Relaxed structures: WZrS3Se

Biaxial strain was applied to WZrS3Se in the (0001) plane. Positive strain is tensile. The atoms and the rest of the lattice relaxed, so that the only stress is the imposed one.

WZrS3Se (P3m1), -2.4% biaxial strain in the (0001) plane, relaxed in r2SCAN+D3(BJ) (VASP):
{"group": "P3m1", "cell": {"a": 3.311, "c": 12.553}, "sites": [["S", "1b", "1/3", "2/3", 0.3764], ["S", "1c", "2/3", "1/3", 0.6174], ["S", "1c", "2/3", "1/3", 0.8777], ["Se", "1b", "1/3", "2/3", 0.124], ["W", "1c", "2/3", "1/3", 0.2573], ["Zr", "1b", "1/3", "2/3", 0.7471]]}

WZrS3Se (P3m1), -2.4% biaxial strain in the (0001) plane, relaxed in PBE+D3(BJ) (VASP):
{"group": "P3m1", "cell": {"a": 3.289, "c": 12.276}, "sites": [["S", "1b", "1/3", "2/3", 0.3802], ["S", "1c", "2/3", "1/3", 0.6137], ["S", "1c", "2/3", "1/3", 0.8819], ["Se", "1b", "1/3", "2/3", 0.1193], ["W", "1c", "2/3", "1/3", 0.2575], ["Zr", "1b", "1/3", "2/3", 0.7473]]}

WZrS3Se (P3m1), -1.2% biaxial strain in the (0001) plane, relaxed in r2SCAN+D3(BJ) (VASP):
{"group": "P3m1", "cell": {"a": 3.352, "c": 12.502}, "sites": [["S", "1b", "1/3", "2/3", 0.3759], ["S", "1c", "2/3", "1/3", 0.6179], ["S", "1c", "2/3", "1/3", 0.8772], ["Se", "1b", "1/3", "2/3", 0.1246], ["W", "1c", "2/3", "1/3", 0.2574], ["Zr", "1b", "1/3", "2/3", 0.7471]]}

WZrS3Se (P3m1), -1.2% biaxial strain in the (0001) plane, relaxed in PBE+D3(BJ) (VASP):
{"group": "P3m1", "cell": {"a": 3.33, "c": 12.228}, "sites": [["S", "1b", "1/3", "2/3", 0.3796], ["S", "1c", "2/3", "1/3", 0.6142], ["S", "1c", "2/3", "1/3", 0.8813], ["Se", "1b", "1/3", "2/3", 0.12], ["W", "1c", "2/3", "1/3", 0.2576], ["Zr", "1b", "1/3", "2/3", 0.7473]]}

WZrS3Se (P3m1), +1.2% biaxial strain in the (0001) plane, relaxed in r2SCAN+D3(BJ) (VASP):
{"group": "P3m1", "cell": {"a": 3.433, "c": 12.396}, "sites": [["S", "1b", "1/3", "2/3", 0.375], ["S", "1c", "2/3", "1/3", 0.6186], ["S", "1c", "2/3", "1/3", 0.8763], ["Se", "1b", "1/3", "2/3", 0.1255], ["W", "1c", "2/3", "1/3", 0.2575], ["Zr", "1b", "1/3", "2/3", 0.747]]}

WZrS3Se (P3m1), +1.2% biaxial strain in the (0001) plane, relaxed in PBE+D3(BJ) (VASP):
{"group": "P3m1", "cell": {"a": 3.411, "c": 12.126}, "sites": [["S", "1b", "1/3", "2/3", 0.3785], ["S", "1c", "2/3", "1/3", 0.6151], ["S", "1c", "2/3", "1/3", 0.8803], ["Se", "1b", "1/3", "2/3", 0.1211], ["W", "1c", "2/3", "1/3", 0.2578], ["Zr", "1b", "1/3", "2/3", 0.7472]]}

WZrS3Se (P3m1), +2.4% biaxial strain in the (0001) plane, relaxed in r2SCAN+D3(BJ) (VASP):
{"group": "P3m1", "cell": {"a": 3.474, "c": 12.344}, "sites": [["S", "1b", "1/3", "2/3", 0.3746], ["S", "1c", "2/3", "1/3", 0.619], ["S", "1c", "2/3", "1/3", 0.8759], ["Se", "1b", "1/3", "2/3", 0.126], ["W", "1c", "2/3", "1/3", 0.2576], ["Zr", "1b", "1/3", "2/3", 0.7469]]}

WZrS3Se (P3m1), +2.4% biaxial strain in the (0001) plane, relaxed in PBE+D3(BJ) (VASP):
{"group": "P3m1", "cell": {"a": 3.451, "c": 12.072}, "sites": [["S", "1b", "1/3", "2/3", 0.378], ["S", "1c", "2/3", "1/3", 0.6155], ["S", "1c", "2/3", "1/3", 0.8799], ["Se", "1b", "1/3", "2/3", 0.1215], ["W", "1c", "2/3", "1/3", 0.2579], ["Zr", "1b", "1/3", "2/3", 0.7471]]}

WZrS3Se (P3m1), +2.4% biaxial strain in the (0001) plane, other dimensions held, relaxed in r2SCAN+D3(BJ) (VASP):
{"group": "P3m1", "cell": {"a": 3.474, "c": 12.454}, "sites": [["S", "1b", "1/3", "2/3", 0.3736], ["S", "1c", "2/3", "1/3", 0.62], ["S", "1c", "2/3", "1/3", 0.8748], ["Se", "1b", "1/3", "2/3", 0.127], ["W", "1c", "2/3", "1/3", 0.2576], ["Zr", "1b", "1/3", "2/3", 0.747]]}

WZrS3Se (P3m1), +2.4% biaxial strain in the (0001) plane, other dimensions held, relaxed in PBE+D3(BJ) (VASP):
{"group": "P3m1", "cell": {"a": 3.451, "c": 12.177}, "sites": [["S", "1b", "1/3", "2/3", 0.377], ["S", "1c", "2/3", "1/3", 0.6166], ["S", "1c", "2/3", "1/3", 0.879], ["Se", "1b", "1/3", "2/3", 0.1225], ["W", "1c", "2/3", "1/3", 0.2577], ["Zr", "1b", "1/3", "2/3", 0.7472]]}
